Relaxed structures: Pb2BiTaO6

In Pb2BiTaO6, every Bi atom was replaced by Al, Sc or Ru. Each began in the structure of Pb2BiTaO6, and the atoms and the lattice relaxed within its symmetry.

Pb2AlTaO6 (P4/mmm), relaxed in rev-vdW-DF2 (VASP):
{"group": "P4/mmm", "cell": {"a": 3.967, "c": 7.855}, "sites": [["Al", "1c", 0.5, 0.5, 0], ["O", "2e", 0, 0.5, 0.5], ["O", "2f", 0, 0.5, 0], ["O", "2h", 0.5, 0.5, 0.2461], ["Pb", "2g", 0, 0, 0.2168], ["Ta", "1d", 0.5, 0.5, 0.5]]}

Pb2ScTaO6 (Pmm2), relaxed in rev-vdW-DF2 (VASP):
{"group": "Pmm2", "cell": {"a": 4.039, "b": 8.164, "c": 4.18}, "sites": [["O", "1a", 0, 0, 0.5053], ["O", "1b", 0, 0.5, 0.4897], ["O", "1c", 0.5, 0, 0.9651], ["O", "1d", 0.5, 0.5, 0.9855], ["O", "2h", 0.5, 0.2611, 0.5047], ["Pb", "2g", 0, 0.2222, 0.893], ["Sc", "1c", 0.5, 0, 0.4439], ["Ta", "1d", 0.5, 0.5, 0.4347]]}
